Relaxed structures: PtSi

The amount of Zn in PtSi was varied, by putting it in place of one Pt atom in cells of 32, 16 and 8 atoms. In each cell the atoms and the lattice relaxed.

PtSi (Pnma), relaxed in LDA (VASP):
{"group": "Pnma", "cell": {"a": 5.57, "b": 3.599, "c": 5.891}, "sites": [["Pt", "4c", 0.0023, 0.75, 0.192], ["Si", "4c", 0.178, 0.25, 0.4154]]}

PtSi (Pnma), relaxed in rSCAN (GPAW):
{"group": "Pnma", "cell": {"a": 5.634, "b": 3.61, "c": 5.962}, "sites": [["Pt", "4c", 0.0071, 0.75, 0.1936], ["Si", "4c", 0.1778, 0.25, 0.4177]]}

Zn substituting for Pt in PtSi (Pnma), 6.25% Zn, relaxed in LDA (VASP):
32
Lattice="-5.5496 0 -5.8958 5.5682 0 -5.9135 5.5589 -7.197 -0.0089" pbc="T T T"
Pt 0.005 -0.91 -10.698
Pt 2.798 -4.478 -9.936
Si 6.521 -6.297 -9.408
Si 1.017 -2.682 -9.361
Si 4.584 -4.503 -8.36
Si -0.975 -0.895 -8.352
Zn 8.416 -6.297 -7.857
Pt 2.765 -6.297 -7.684
Pt 2.781 -2.631 -7.709
Pt 5.61 -6.297 -7.09
Pt 0.001 -2.679 -7.033
Pt 5.56 -2.719 -7.042
Si 1.796 -4.47 -6.406
Si 7.377 -4.549 -6.379
Si -3.763 -0.928 -6.397
Si 1.819 -0.849 -6.37
Si 9.246 -6.297 -5.457
Si 3.794 -6.297 -5.425
Si -1.79 -2.69 -5.391
Si 3.769 -2.708 -5.4
Pt -0.004 -4.488 -4.793
Pt 5.58 -4.509 -4.781
Pt 0.021 -0.889 -4.772
Pt 2.801 -4.546 -4.076
Pt -2.758 -0.852 -4.067
Pt 2.789 -0.92 -4.032
Si 1.007 -2.715 -3.457
Si 6.551 -6.297 -3.431
Si 4.623 -4.437 -2.478
Si -0.936 -0.96 -2.469
Pt 2.771 -2.767 -1.804
Pt 5.46 -6.297 -1.173

Zn substituting for Pt in PtSi (Pnma), 12.5% Zn, relaxed in LDA (VASP):
16
Lattice="-5.5511 3.5998 0.0135 5.5511 3.5998 -0.0135 0.0142 -3.5998 -5.9099" pbc="T T T"
Si 3.656 0.9 -5.472
Si -1.759 0.9 -5.384
Pt -0.001 -0.885 -4.803
Pt -0.001 2.684 -4.803
Pt -2.765 2.69 -4.005
Pt 2.786 2.71 -4.018
Si -4.55 0.9 -3.506
Si 0.981 0.9 -3.418
Si 4.622 2.628 -2.484
Si -0.929 2.772 -2.47
Zn -2.71 0.9 -1.922
Pt 2.754 0.9 -1.752
Pt -0.137 0.9 -1.169
Pt 0.1 4.5 -1.173
Si 1.809 2.717 -0.457
Si -3.742 2.683 -0.444

Zn substituting for Pt in PtSi (Pnma), 25% Zn, relaxed in LDA (VASP):
8
Lattice="0 -3.5956 0 -5.5293 0 0.0492 0.0515 0 -5.951" pbc="T T T"
Si -1.798 -2.697 -5.438
Pt -0.001 -0.899 -4.861
Pt -2.75 -0.899 -3.952
Si -4.524 -2.697 -3.459
Si -0.848 -0.899 -2.527
Zn -2.707 -2.697 -1.833
Pt -0.032 -2.697 -1.199
Si -3.722 -0.899 -0.388

Zn substituting for Pt in PtSi (Pnma), 25% Zn, relaxed in rSCAN (GPAW):
8
Lattice="0 -3.6007 0 -5.58 0 0.0424 0.0438 0 -6.0538" pbc="T T T"
Si -1.834 -2.701 -5.565
Pt 0.014 -0.9 -4.932
Pt -2.753 -0.9 -4.031
Si -4.571 -2.701 -3.515
Si -0.858 -0.9 -2.588
Zn -2.767 -2.701 -1.863
Pt -0.062 -2.701 -1.237
Si -3.735 -0.9 -0.356
